Relaxed structures: CdCN2

The amount of Mn in CdCN2 was varied, by putting it in place of one Cd atom in cells of 64, 32 and 16 atoms. In each cell the atoms and the lattice relaxed.

CdCN2 (R-3m), relaxed in LDA (GPAW):
{"group": "R-3m", "cell": {"a": 3.46, "c": 14.417}, "sites": [["C", "3b", 0, 0, 0.5], ["Cd", "3a", 0, 0, 0], ["N", "6c", 0, 0, 0.4149]]}

Mn substituting for Cd in CdCN2 (R-3m), 6.25% Mn, spin-polarized, relaxed in HSE06 (our DFT code):
{"group": "R-3m", "cell": {"a": 14.229, "c": 14.48}, "sites": [["C", "3b", 0, 0, 0.5], ["C", "9d", 0, 0.5, 0.5], ["C", "18g", 0, 0.2505, 0.5], ["C", "18h", 0.0816, 0.1632, 0.1657], ["Cd", "9e", 0, 0.5, 0], ["Cd", "18f", 0, 0.2481, 0], ["Cd", "18h", 0.0834, 0.1668, 0.6669], ["Mn", "3a", 0, 0, 0], ["N", "6c", 0, 0, 0.4155], ["N", "18h", 0.0008, 0.5004, 0.5845], ["N", "18h", 0.0795, 0.1589, 0.0813], ["N", "18h", 0.0834, 0.1667, 0.2502], ["N", "36i", 0.0008, 0.251, 0.5845]]}

Mn substituting for Cd in CdCN2 (R-3m), 6.25% Mn, spin-polarized, relaxed in PBEsol (our DFT code):
{"group": "R-3m", "cell": {"a": 14.044, "c": 14.484}, "sites": [["C", "3b", 0, 0, 0.5], ["C", "9d", 0, 0.5, 0.5], ["C", "18g", 0, 0.2507, 0.5], ["C", "18h", 0.0811, 0.1622, 0.1653], ["Cd", "9e", 0, 0.5, 0], ["Cd", "18f", 0, 0.2476, 0], ["Cd", "18h", 0.0834, 0.1668, 0.667], ["Mn", "3a", 0, 0, 0], ["N", "6c", 0, 0, 0.4148], ["N", "18h", 0.001, 0.5005, 0.5851], ["N", "18h", 0.0782, 0.1563, 0.0803], ["N", "18h", 0.0834, 0.1668, 0.2505], ["N", "36i", 0.0011, 0.2513, 0.5852]]}

Mn substituting for Cd in CdCN2 (R-3m), 6.25% Mn, spin-polarized, relaxed in r2SCAN (our DFT code):
{"group": "R-3m", "cell": {"a": 14.136, "c": 14.532}, "sites": [["C", "3b", 0, 0, 0.5], ["C", "9d", 0, 0.5, 0.5], ["C", "18g", 0, 0.2506, 0.5], ["C", "18h", 0.0814, 0.1629, 0.1655], ["Cd", "9e", 0, 0.5, 0], ["Cd", "18f", 0, 0.2478, 0], ["Cd", "18h", 0.0834, 0.1667, 0.667], ["Mn", "3a", 0, 0, 0], ["N", "6c", 0, 0, 0.4155], ["N", "18h", 0.0008, 0.5004, 0.5844], ["N", "18h", 0.0789, 0.1578, 0.0811], ["N", "18h", 0.0834, 0.1668, 0.25], ["N", "36i", 0.001, 0.2512, 0.5845]]}

Mn substituting for Cd in CdCN2 (R-3m), 12.5% Mn, spin-polarized, relaxed in HSE06 (our DFT code):
{"group": "R-3m", "cell": {"a": 7.092, "c": 28.933}, "sites": [["C", "6c", 0, 0, 0.2507], ["C", "18h", 0.0062, 0.5031, 0.7496], ["Cd", "3b", 0, 0, 0.5], ["Cd", "9d", 0, 0.5, 0.5], ["Cd", "9e", 0, 0.5, 0], ["Mn", "3a", 0, 0, 0], ["N", "6c", 0, 0, 0.2086], ["N", "6c", 0, 0, 0.2931], ["N", "18h", 0.0007, 0.5003, 0.7918], ["N", "18h", 0.0132, 0.5066, 0.7073]]}

Mn substituting for Cd in CdCN2 (R-3m), 12.5% Mn, spin-polarized, relaxed in PBEsol (our DFT code):
{"group": "R-3m", "cell": {"a": 6.994, "c": 28.933}, "sites": [["C", "6c", 0, 0, 0.2508], ["C", "18h", 0.0079, 0.504, 0.7494], ["Cd", "3b", 0, 0, 0.5], ["Cd", "9d", 0, 0.5, 0.5], ["Cd", "9e", 0, 0.5, 0], ["Mn", "3a", 0, 0, 0], ["N", "6c", 0, 0, 0.2083], ["N", "6c", 0, 0, 0.2935], ["N", "18h", 0.0007, 0.5004, 0.792], ["N", "18h", 0.0175, 0.5088, 0.7067]]}

Mn substituting for Cd in CdCN2 (R-3m), 12.5% Mn, spin-polarized, relaxed in r2SCAN (our DFT code):
{"group": "R-3m", "cell": {"a": 7.044, "c": 29.03}, "sites": [["C", "6c", 0, 0, 0.2506], ["C", "18h", 0.0066, 0.5033, 0.7494], ["Cd", "3b", 0, 0, 0.5], ["Cd", "9d", 0, 0.5, 0.5], ["Cd", "9e", 0, 0.5, 0], ["Mn", "3a", 0, 0, 0], ["N", "6c", 0, 0, 0.2084], ["N", "6c", 0, 0, 0.2929], ["N", "18h", 0.0004, 0.5002, 0.7917], ["N", "18h", 0.0148, 0.5074, 0.7072]]}

Mn substituting for Cd in CdCN2 (R-3m), 25% Mn, spin-polarized, relaxed in HSE06 (our DFT code):
{"group": "R-3m", "cell": {"a": 7.043, "c": 14.439}, "sites": [["C", "3b", 0, 0, 0.5], ["C", "9d", 0, 0.5, 0.5], ["Cd", "9e", 0, 0.5, 0], ["Mn", "3a", 0, 0, 0], ["N", "6c", 0, 0, 0.4154], ["N", "18h", 0.0124, 0.5062, 0.5846]]}

Mn substituting for Cd in CdCN2 (R-3m), 25% Mn, spin-polarized, relaxed in PBEsol (our DFT code):
{"group": "R-3m", "cell": {"a": 6.935, "c": 14.431}, "sites": [["C", "3b", 0, 0, 0.5], ["C", "9d", 0, 0.5, 0.5], ["Cd", "9e", 0, 0.5, 0], ["Mn", "3a", 0, 0, 0], ["N", "6c", 0, 0, 0.4146], ["N", "18h", 0.0164, 0.5082, 0.5853]]}

Mn substituting for Cd in CdCN2 (R-3m), 25% Mn, spin-polarized, relaxed in r2SCAN (our DFT code):
{"group": "R-3m", "cell": {"a": 6.993, "c": 14.479}, "sites": [["C", "3b", 0, 0, 0.5], ["C", "9d", 0, 0.5, 0.5], ["Cd", "9e", 0, 0.5, 0], ["Mn", "3a", 0, 0, 0], ["N", "6c", 0, 0, 0.4153], ["N", "18h", 0.0142, 0.5071, 0.5846]]}

Mn substituting for Cd in CdCN2 (R-3m), 25% Mn, spin-polarized, relaxed in LDA (GPAW):
{"group": "R-3m", "cell": {"a": 6.805, "c": 14.352}, "sites": [["C", "3b", 0, 0, 0.5], ["C", "9d", 0, 0.5, 0.5], ["Cd", "9e", 0, 0.5, 0], ["Mn", "3a", 0, 0, 0], ["N", "6c", 0, 0, 0.4146], ["N", "18h", 0.0168, 0.5084, 0.5854]]}
